Computed properties of Zr3Mn (P4/mmm)

This crystal was built from Ti3Mn (Cmmm; itself made from Ti by substitution) by replacing Ti by Zr.

PBE: plane-wave DFT (VASP), gave the structure
PET-OMat-S: machine-learned potential, relaxed for itself

Computing times, on virtual CPUs of a shared server
Method | k-points | One run
PBE (VASP) | 15×15×5 | 3.7 min on 1 CPU
PET-OMat-S | n/a | under 1 s on 1 CPU
One run is the wall time to compute the 4-atom cell from scratch, at fixed geometry with those k-points, plus any analysis of its bands, orbitals and charges, which differs between methods.

The cell's proportions changed by 73% as it relaxed. The density of states is a broadened average over interpolated bands, and can be 20% or more from the value at the Fermi level itself. The properties listed below are for a state with no moment on Mn. The formation energy's elemental references include antiferromagnetic fcc Mn. The Fermi velocity is from interpolated bands, which at times puts it 10 to 20% too low.

Property | Method and value
Formation energy (eV/atom) | PBE gives −0.015, PET-OMat-S gives −0.022
Volume per atom (Å³) | PBE gives 19.59, PET-OMat-S gives 19.57
Bulk modulus (GPa) | PET-OMat-S gives 101
Density of states at E_F (states/eV per atom) | PBE gives 1.32
Mean Fermi velocity (10⁵ m/s) | PBE gives 3.0

It has no band gap in PBE, and the states at the Fermi level are mainly Zr d and Mn d.

At 0 K, PET-OMat-S finds no imaginary vibration in a supercell of 64 atoms.

The crystal is tetragonal (P4/mmm). Its primitive cell in POSCAR format:
Zr3Mn
1.0
2.2892 -2.2892 0
2.2892 2.2892 0
0 0 7.4766
Zr Mn
3 1
Direct
0 0 0.7067
0 0 0.2933
0.5 0.5 0
0.5 0.5 0.5